Crystal record: Ni3Al2 (Fdd2)

The starting structure is a calculated one from the Alexandria database (agm005507170).

Method
The geometry is from r2SCAN (our DFT code, 500 eV cutoff) under symmetry constraints. Single-point runs followed with the hybrid HSE06 (our DFT code). Values from PBEsol (our DFT code) and the machine-learned potential MACE-MPA-0 follow a separate relaxation.

Computing times, on virtual CPUs of a shared AMD EPYC server
Method | k-points | One run
r2SCAN (our DFT code) | 8×8×8 | 2.1 min on 1 CPU
r2SCAN (VASP) | 8×8×8 | not given
PBEsol (our DFT code) | 8×8×8 | 78 s on 1 CPU
r2SCAN+rVV10 (our DFT code) | 8×8×8 | 61 s on 1 CPU
HSE06 (our DFT code) | 8×8×8 | 1.7 min on 8 CPUs
MACE-MPA-0 | n/a | under 1 s on 1 CPU
One run is the wall time to compute the 10-atom cell from scratch, at fixed geometry with those k-points, plus any analysis of its bands, orbitals and charges, which differs between methods.

The properties listed below are for a state with no moment on Ni. HSE06 tends to make a metal's bands too wide and its moments too large, so a GGA is often nearer to measurement. The density of states is a broadened average over interpolated bands, and can be 20% or more from the value at the Fermi level itself.

Structure
The crystal is orthorhombic, Fdd2 (No. 43), with a = 8.424 Å, b = 11.912 Å, c = 4.601 Å. Its sites are Al 16b (0.286, 0.0527, 0.186); Ni 8a (0, 0, 0.000), 16b (0.045, 0.1017, 0.462).

Stability
At 0 K, PBEsol finds no imaginary vibration at the zone centre.

Properties
Formation energy (eV/atom): r2SCAN gives −0.512, PBEsol gives −0.532, MACE-MPA-0 gives −0.516
Volume per atom (Å³): r2SCAN gives 11.54, PBEsol gives 11.52, MACE-MPA-0 gives 11.81
Bulk modulus (GPa): PBEsol gives 179, MACE-MPA-0 gives 159
Density of states at E_F (states/eV per atom): r2SCAN gives 0.54, HSE06 gives 0.35, PBEsol gives 0.56
Shear modulus (GPa): PBEsol gives 74, MACE-MPA-0 gives 65
Debye temperature from elasticity (K): PBEsol gives 493, MACE-MPA-0 gives 463
Highest phonon at Γ (cm⁻¹): PBEsol gives 380, MACE-MPA-0 gives 334

It has no band gap in r2SCAN, and the states at the Fermi level are mainly Ni d. It has none in HSE06 either.